La2NiPtO6 (P21/c)

The starting structure is a calculated one from the Open Quantum Materials Database.

Our DFT code relaxed the cell in r2SCAN, with our DFT code's soft PAW datasets, plane waves to 500 eV, Gaussian smearing of 0.02 eV. That geometry also served for the hybrid HSE06 (our DFT code). A copy was also relaxed with PBEsol (our DFT code).

Computing times, on virtual CPUs of a shared AMD EPYC server
Method | k-points | One run
r2SCAN (our DFT code) | 5×4×3 | 93 s on 2 CPUs
r2SCAN (VASP) | 5×4×3 | not given
PBEsol (our DFT code) | 5×4×3 | 92 s on 1 CPU
r2SCAN+rVV10 (our DFT code) | 5×4×3 | 56 s on 2 CPUs
HSE06 (our DFT code) | 3×2×2 | 2 min on 2 CPUs
HSE12s (our DFT code) | 3×2×2 | 2.5 min on 2 CPUs
PBEsol+DMFT (w2dynamics) | 6×6×4 | not given
One run is the wall time to compute the 20-atom cell from scratch, at fixed geometry with those k-points, plus any analysis of its bands, orbitals and charges, which differs between methods. DMFT's k-points and times are for primitive cells, which can have fewer atoms, and one run covers its bands and all the iterations of its loop.

Spin-orbit coupling is left out of the properties listed below, though the crystal holds Pt. Bulk La2NiPtO6 was computed with parallel spins. At its relaxed geometry under PBEsol, one antiparallel start ends within 15 meV per magnetic atom, so the true order is left open.

Method | Band gap (eV) | Formation energy (eV/atom) | Spin moment per atom (μB) | Volume per atom (Å³)
r2SCAN | 1.68 | −2.383 | 0.20 | 12.43
HSE06 | 3.40 | n/a | 0.20 | n/a
PBEsol | 0.66 | −2.141 | 0.20 | 12.18

In r2SCAN the valence edge is mainly Ni d, O p and Pt d; the conduction edge is mainly Ni d and Pt d. Dynamical mean-field theory (PBEsol+DMFT in w2dynamics; U = 8.9 eV and J = 0.93 eV on Ni d; a static U of 8 eV on O p; no 4f states) describes the paramagnet at 600 K. Such results depend on U and J, and a gap is typically 0.6 eV off. The paramagnet is an insulator, whose states are 8% Ni d just below the gap and 12% just above. It has a gap of about 2.5 eV and unscreened d moments of up to 1.8 μB.

At 0 K, PBEsol finds no imaginary vibration at the zone centre.

The crystal is monoclinic (P21/c). Its primitive cell in extended XYZ format, in Å:
20
Lattice="5.5626 0 0.0013 0 5.6616 0 -5.5427 0 7.8951" pbc="T T T"
O -4.395 3.994 7.534
O 4.415 1.668 0.363
O 1.643 1.163 4.31
O -1.623 4.499 3.586
O -3.893 1.179 7.53
O 3.913 4.483 0.366
O 1.142 4.01 4.314
O -1.122 1.652 3.583
O -2.286 2.939 5.926
O 2.306 2.722 1.971
O -0.465 0.108 5.918
O 0.485 5.553 1.978
Ni -2.771 2.831 3.948
Ni 0 0 0
La -0.055 3.11 1.969
La 0.075 2.552 5.927
La 2.846 0.279 1.98
La -2.827 5.383 5.917
Pt 2.781 2.831 0.001
Pt 0.01 0 3.948